Relaxed structures: Mg2GeSiO6

One point defect at a time was put into Mg2GeSiO6: O vacancy (site 1 of 2); Ge vacancy. The perfect cell has 40 atoms. Its lattice was held, and the atoms relaxed.

A neutral O vacancy (site 1 of 2) in Mg2GeSiO6 (R3), 40-atom cell, relaxed in PBEsol (Quantum ESPRESSO):
39
Lattice="4.8618 -2.807 4.5525 0 5.6139 4.5525 -4.8618 -2.807 4.5525" pbc="T T T"
Ge -0.015 0.021 2.109
O -0.629 -1.435 3.303
O 1.499 0.158 3.319
O -0.938 1.203 3.319
Mg -0.027 2.804 4.114
Mg -2.438 -1.388 4.2
Mg 2.44 -1.406 4.162
Mg -0.009 -0.016 4.893
O -1.394 2.782 5.727
O -1.656 -2.631 5.805
O 3.203 -2.603 5.795
O -3.874 -1.467 5.828
O 0.992 -1.49 5.8
O -1.775 -0.16 5.82
O 3.081 -0.129 5.802
O 0.765 1.604 5.799
O 0.649 4.116 5.794
Ge 2.431 1.401 6.647
Ge -0.015 -2.82 6.668
Ge -2.248 1.429 6.793
Si 0.006 2.862 6.871
Si -2.442 -1.398 6.983
Si 2.408 -1.411 6.957
O -0.602 -4.217 7.856
O 1.504 -2.627 7.87
O -0.913 -1.593 7.881
O -3.042 -0.05 7.931
O 1.808 0.005 7.853
O 3.927 1.593 7.859
O 1.472 2.619 7.851
O -3.357 2.663 7.942
Mg 0.005 -0.017 8.741
Mg 2.416 1.412 9.429
Mg 0.033 -2.769 9.481
Mg -2.479 1.388 9.471
O -1.416 -0.089 10.333
O 0.638 1.283 10.327
O 0.865 -1.192 10.424
Si 0.045 -0.018 11.524
